Nb8V2Ge7 (P-31m)

The starting structure is that of Nb10Ge7 (P-31m), with the Nb on one of its sites replaced by V.

VASP relaxed the atoms and the lattice in PBE, with PBE PAW potentials (V_pv, Ge_d, Nb_pv), a 520 eV cutoff, Gaussian smearing of 0.1 eV and 4×4×5 k-points along the computed cell's own vectors. The spins are collinear and spin–orbit coupling is left out, so no moment has an orbital part. An atom's moment is the part within a sphere round it, so the atoms' moments needn't add up to the cell's.

Computing times, on virtual CPUs of a shared Intel Xeon server
Method | k-points | Work | Runs | Total CPU time
PBE (VASP) | 4×4×5 | 1 cell of 17 atoms, relaxed | 3 | 70 min
A total includes any relaxation, mostly from another method's geometry, and further runs for band edges, spin states, other properties or references, whose cells and meshes can differ.

The PBE formation energy is against the pure elements, each relaxed by the same method, and has no fitted corrections. In a test on known compounds, such values lay typically 0.05 eV per atom from measured enthalpies, and over 0.18 in one case of ten. It doesn't show whether the crystal is stable against other compounds.

The crystal is trigonal, P-31m (No. 162), with a = 7.789 Å, c = 5.310 Å. These and the sites are of the conventional cell, and the computed one has 17 atoms.

Element | Site | Position | Spin moment in PBE (μB)
V | 2d | 1/3, 2/3, 1/2 | 0.00
Ge | 6k | 0, 0.6060, 0.2681 | 0.00
Ge | 1b | 0, 0, 1/2 | 0.00
Nb | 6k | 0, 0.2619, 0.2231 | 0.00
Nb | 2c | 1/3, 2/3, 0 | 0.00

Net spin moment of the 17-atom cell: PBE gives 0.00 μB
Formation energy: PBE gives −0.437 eV/atom
Volume: PBE gives 16.41 Å³ per atom

In PBE the state given has no atom with a moment of 0.1 μB or more, and no gap or one of under 0.1 eV. Its spins started with sizes of 2.5 μB on V. The crystal was first relaxed from a start with parallel spins, and one other pattern of signs was then tried at that geometry. That ended with much the same moments as the first. An order that wasn't tried may lie lower. The relaxation kept the symmetry of the atoms and their starting spins. Any distortions of under 0.02 Å were then averaged out.